Relaxed structures: HfSnO4

One point defect at a time was put into HfSnO4: O vacancy (next to 1 Hf and 2 Sn); Sn vacancy (site 2 of 2); Hf vacancy (site 2 of 2). The perfect cell has 24 atoms. Its lattice was held, and the atoms relaxed.

HfSnO4 (Pmmm), relaxed in PBEsol:
{"group": "Pmmm", "cell": {"a": 3.204, "b": 6.796, "c": 6.806}, "sites": [["Hf", "1d", 0.5, 0, 0.5], ["Hf", "1g", 0, 0.5, 0.5], ["O", "2o", 0.5, 0.1944, 0], ["O", "2p", 0.5, 0.3059, 0.5], ["O", "2q", 0, 0, 0.3048], ["O", "2r", 0, 0.5, 0.194], ["Sn", "1a", 0, 0, 0], ["Sn", "1f", 0.5, 0.5, 0]]}

A neutral O vacancy (next to 1 Hf and 2 Sn) in HfSnO4 (Pmmm), 24-atom cell, relaxed in PBEsol:
23
Lattice="6.4082 0 0 0 -6.796 0 -3.2041 0 -6.8064" pbc="T T T"
Sn -1.707 -3.398 -6.659
Sn 1.707 -3.398 -6.659
O 0 -3.398 -5.461
O 0 0 -4.759
O 3.204 0 -4.771
O 1.642 -4.706 -3.452
O 4.766 -4.706 -3.452
O 1.642 -2.09 -3.452
O 4.766 -2.09 -3.452
Hf 0 -3.398 -3.411
Hf -1.608 0 -3.45
Hf 1.608 0 -3.45
Hf 3.204 -3.398 -3.133
O 0 0 -2.128
O 3.204 0 -2.114
O 0 -3.398 -1.378
O 3.204 -3.398 -1.194
O 1.598 -5.484 -0.03
O 4.81 -5.484 -0.03
O 1.598 -1.312 -0.03
O 4.81 -1.312 -0.03
Sn 0 0 -0.049
Sn 3.204 0 -0.032

A neutral Sn vacancy (site 2 of 2) in HfSnO4 (Pmmm), 24-atom cell, spin-polarized, relaxed in PBEsol:
{"group": "Cmmm", "cell": {"a": 6.408, "b": 13.613, "c": 6.796}, "sites": [["Hf", "4f", 0.25, 0.25, 0.5], ["Hf", "4i", 0, 0.2455, 0], ["O", "4k", 0, 0, 0.1816], ["O", "4l", 0, 0.5, 0.1937], ["O", "8n", 0, 0.2463, 0.3044], ["O", "8p", 0.2431, 0.347, 0], ["O", "8q", 0.2294, 0.3985, 0.5], ["Sn", "2c", 0, 0.5, 0.5], ["Sn", "4g", 0.2454, 0.5, 0]]}

A neutral Hf vacancy (site 2 of 2) in HfSnO4 (Pmmm), 24-atom cell, spin-polarized, relaxed in PBEsol:
23
Lattice="6.4082 0 0 0 -6.796 0 -3.2041 0 -6.8064" pbc="T T T"
Sn 3.209 -6.759 -6.789
O -1.598 -5.451 -6.803
Sn 1.611 -3.361 -6.803
O -1.596 -1.278 -6.805
O 0.01 -3.356 -5.486
O 3.215 -3.418 -5.533
O 3.193 -6.722 -4.733
O 0.002 -0.089 -4.75
O 1.115 -4.935 -3.404
O -1.295 -4.831 -3.404
Hf -0.055 -3.222 -3.404
O 1.6 -2.11 -3.404
O 4.779 -2.017 -3.404
Hf 1.643 -0.156 -3.404
Hf 4.769 -0.031 -3.404
O 3.193 -6.722 -2.076
O 0.002 -0.089 -2.059
O 0.01 -3.356 -1.323
O 3.215 -3.418 -1.276
Sn 3.209 -6.759 -0.02
O 4.811 -5.451 -0.006
Sn 1.611 -3.361 -0.005
O 4.812 -1.278 -0.004
